Relaxed structures: ScRhAu2

In ScRhAu2, every Sc atom was replaced by Zr, Lu or Hf. Each began in the structure of ScRhAu2, and the atoms and the lattice relaxed within its symmetry.

ScRhAu2 (P4/mmm), relaxed in BEEF-vdW (VASP):
{"group": "P4/mmm", "cell": {"a": 4.019, "c": 4.283}, "sites": [["Au", "2e", 0, 0.5, 0.5], ["Rh", "1c", 0.5, 0.5, 0], ["Sc", "1a", 0, 0, 0]]}

ScRhAu2 (P4/mmm), relaxed in SCAN (VASP):
{"group": "P4/mmm", "cell": {"a": 3.933, "c": 4.181}, "sites": [["Au", "2e", 0, 0.5, 0.5], ["Rh", "1c", 0.5, 0.5, 0], ["Sc", "1a", 0, 0, 0]]}

ScRhAu2 (P4/mmm), relaxed in optB88-vdW (CP2K):
{"group": "P4/mmm", "cell": {"a": 3.983, "c": 4.251}, "sites": [["Au", "2e", 0, 0.5, 0.5], ["Rh", "1c", 0.5, 0.5, 0], ["Sc", "1a", 0, 0, 0]]}

ZrRhAu2 (P4/mmm), unstable to distortion according to a learned potential, relaxed in r2SCAN (our DFT code):
{"group": "P4/mmm", "cell": {"a": 4.075, "c": 4.142}, "sites": [["Au", "2e", 0, 0.5, 0.5], ["Rh", "1c", 0.5, 0.5, 0], ["Zr", "1a", 0, 0, 0]]}

ZrRhAu2 (P4/mmm), unstable to distortion according to a learned potential, relaxed in PBEsol (our DFT code):
{"group": "P4/mmm", "cell": {"a": 4.045, "c": 4.105}, "sites": [["Au", "2e", 0, 0.5, 0.5], ["Rh", "1c", 0.5, 0.5, 0], ["Zr", "1a", 0, 0, 0]]}

ZrRhAu2 (P4/mmm), unstable to distortion according to a learned potential, relaxed in LDA (GPAW):
{"group": "P4/mmm", "cell": {"a": 4.028, "c": 4.077}, "sites": [["Au", "2e", 0, 0.5, 0.5], ["Rh", "1c", 0.5, 0.5, 0], ["Zr", "1a", 0, 0, 0]]}

ZrRhAu2 (P4/mmm), unstable to distortion according to a learned potential, relaxed in BEEF-vdW (VASP):
{"group": "P4/mmm", "cell": {"a": 4.124, "c": 4.205}, "sites": [["Au", "2e", 0, 0.5, 0.5], ["Rh", "1c", 0.5, 0.5, 0], ["Zr", "1a", 0, 0, 0]]}

ZrRhAu2 (P4/mmm), unstable to distortion according to a learned potential, relaxed in SCAN (VASP):
{"group": "P4/mmm", "cell": {"a": 4.059, "c": 4.081}, "sites": [["Au", "2e", 0, 0.5, 0.5], ["Rh", "1c", 0.5, 0.5, 0], ["Zr", "1a", 0, 0, 0]]}

ZrRhAu2 (P4/mmm), unstable to distortion according to a learned potential, relaxed in HISS (our DFT code):
{"group": "P4/mmm", "cell": {"a": 4.035, "c": 4.177}, "sites": [["Au", "2e", 0, 0.5, 0.5], ["Rh", "1c", 0.5, 0.5, 0], ["Zr", "1a", 0, 0, 0]]}

ZrRhAu2 (P4/mmm), unstable to distortion according to a learned potential, relaxed in HSE06 (our DFT code):
{"group": "P4/mmm", "cell": {"a": 4.047, "c": 4.174}, "sites": [["Au", "2e", 0, 0.5, 0.5], ["Rh", "1c", 0.5, 0.5, 0], ["Zr", "1a", 0, 0, 0]]}

LuRhAu2 (P4/mmm), relaxed in PBEsol (our DFT code):
{"group": "P4/mmm", "cell": {"a": 4.004, "c": 4.257}, "sites": [["Au", "2e", 0, 0.5, 0.5], ["Lu", "1a", 0, 0, 0], ["Rh", "1c", 0.5, 0.5, 0]]}

LuRhAu2 (P4/mmm), relaxed in LDA (GPAW):
{"group": "P4/mmm", "cell": {"a": 3.984, "c": 4.231}, "sites": [["Au", "2e", 0, 0.5, 0.5], ["Lu", "1a", 0, 0, 0], ["Rh", "1c", 0.5, 0.5, 0]]}

LuRhAu2 (P4/mmm), relaxed in BEEF-vdW (VASP):
{"group": "P4/mmm", "cell": {"a": 4.107, "c": 4.363}, "sites": [["Au", "2e", 0, 0.5, 0.5], ["Lu", "1a", 0, 0, 0], ["Rh", "1c", 0.5, 0.5, 0]]}

LuRhAu2 (P4/mmm), relaxed in SCAN (VASP):
{"group": "P4/mmm", "cell": {"a": 4.007, "c": 4.238}, "sites": [["Au", "2e", 0, 0.5, 0.5], ["Lu", "1a", 0, 0, 0], ["Rh", "1c", 0.5, 0.5, 0]]}

LuRhAu2 (P4/mmm), relaxed in HISS (our DFT code):
{"group": "P4/mmm", "cell": {"a": 4.012, "c": 4.34}, "sites": [["Au", "2e", 0, 0.5, 0.5], ["Lu", "1a", 0, 0, 0], ["Rh", "1c", 0.5, 0.5, 0]]}

LuRhAu2 (P4/mmm), relaxed in HSE06 (our DFT code):
{"group": "P4/mmm", "cell": {"a": 4.038, "c": 4.313}, "sites": [["Au", "2e", 0, 0.5, 0.5], ["Lu", "1a", 0, 0, 0], ["Rh", "1c", 0.5, 0.5, 0]]}

HfRhAu2 (P4/mmm), unstable to distortion according to a learned potential, relaxed in PBEsol (our DFT code):
{"group": "P4/mmm", "cell": {"a": 4.031, "c": 4.091}, "sites": [["Au", "2e", 0, 0.5, 0.5], ["Hf", "1a", 0, 0, 0], ["Rh", "1c", 0.5, 0.5, 0]]}

HfRhAu2 (P4/mmm), unstable to distortion according to a learned potential, relaxed in LDA (GPAW):
{"group": "P4/mmm", "cell": {"a": 4.014, "c": 4.065}, "sites": [["Au", "2e", 0, 0.5, 0.5], ["Hf", "1a", 0, 0, 0], ["Rh", "1c", 0.5, 0.5, 0]]}

HfRhAu2 (P4/mmm), unstable to distortion according to a learned potential, relaxed in BEEF-vdW (VASP):
{"group": "P4/mmm", "cell": {"a": 4.103, "c": 4.18}, "sites": [["Au", "2e", 0, 0.5, 0.5], ["Hf", "1a", 0, 0, 0], ["Rh", "1c", 0.5, 0.5, 0]]}

HfRhAu2 (P4/mmm), unstable to distortion according to a learned potential, relaxed in SCAN (VASP):
{"group": "P4/mmm", "cell": {"a": 4.033, "c": 4.043}, "sites": [["Au", "2e", 0, 0.5, 0.5], ["Hf", "1a", 0, 0, 0], ["Rh", "1c", 0.5, 0.5, 0]]}

HfRhAu2 (P4/mmm), unstable to distortion according to a learned potential, relaxed in HISS (our DFT code):
{"group": "P4/mmm", "cell": {"a": 4.035, "c": 4.137}, "sites": [["Au", "2e", 0, 0.5, 0.5], ["Hf", "1a", 0, 0, 0], ["Rh", "1c", 0.5, 0.5, 0]]}

HfRhAu2 (P4/mmm), unstable to distortion according to a learned potential, relaxed in HSE06 (our DFT code):
{"group": "P4/mmm", "cell": {"a": 4.048, "c": 4.137}, "sites": [["Au", "2e", 0, 0.5, 0.5], ["Hf", "1a", 0, 0, 0], ["Rh", "1c", 0.5, 0.5, 0]]}

HfRhAu2 (P4/mmm), unstable to distortion according to a learned potential, relaxed in optB88-vdW (CP2K):
{"group": "P4/mmm", "cell": {"a": 4.08, "c": 4.152}, "sites": [["Au", "2e", 0, 0.5, 0.5], ["Hf", "1a", 0, 0, 0], ["Rh", "1c", 0.5, 0.5, 0]]}

LuRhAu2 (P4/mmm), held on the lattice of ScRhAu2, relaxed in r2SCAN (our DFT code):
{"group": "P4/mmm", "cell": {"a": 3.957, "c": 4.225}, "sites": [["Au", "2e", 0, 0.5, 0.5], ["Lu", "1a", 0, 0, 0], ["Rh", "1c", 0.5, 0.5, 0]]}

LuRhAu2 (P4/mmm), held on the lattice of ScRhAu2, relaxed in PBEsol (our DFT code):
{"group": "P4/mmm", "cell": {"a": 3.927, "c": 4.188}, "sites": [["Au", "2e", 0, 0.5, 0.5], ["Lu", "1a", 0, 0, 0], ["Rh", "1c", 0.5, 0.5, 0]]}

LuRhAu2 (P4/mmm), held on the lattice of ScRhAu2, relaxed in LDA (GPAW):
{"group": "P4/mmm", "cell": {"a": 3.912, "c": 4.158}, "sites": [["Au", "2e", 0, 0.5, 0.5], ["Lu", "1a", 0, 0, 0], ["Rh", "1c", 0.5, 0.5, 0]]}

LuRhAu2 (P4/mmm), held on the lattice of ScRhAu2, relaxed in BEEF-vdW (VASP):
{"group": "P4/mmm", "cell": {"a": 4.019, "c": 4.283}, "sites": [["Au", "2e", 0, 0.5, 0.5], ["Lu", "1a", 0, 0, 0], ["Rh", "1c", 0.5, 0.5, 0]]}

LuRhAu2 (P4/mmm), held on the lattice of ScRhAu2, relaxed in SCAN (VASP):
{"group": "P4/mmm", "cell": {"a": 3.933, "c": 4.181}, "sites": [["Au", "2e", 0, 0.5, 0.5], ["Lu", "1a", 0, 0, 0], ["Rh", "1c", 0.5, 0.5, 0]]}

LuRhAu2 (P4/mmm), held on the lattice of ScRhAu2, relaxed in HISS (our DFT code):
{"group": "P4/mmm", "cell": {"a": 3.922, "c": 4.273}, "sites": [["Au", "2e", 0, 0.5, 0.5], ["Lu", "1a", 0, 0, 0], ["Rh", "1c", 0.5, 0.5, 0]]}

LuRhAu2 (P4/mmm), held on the lattice of ScRhAu2, relaxed in HSE06 (our DFT code):
{"group": "P4/mmm", "cell": {"a": 3.937, "c": 4.261}, "sites": [["Au", "2e", 0, 0.5, 0.5], ["Lu", "1a", 0, 0, 0], ["Rh", "1c", 0.5, 0.5, 0]]}
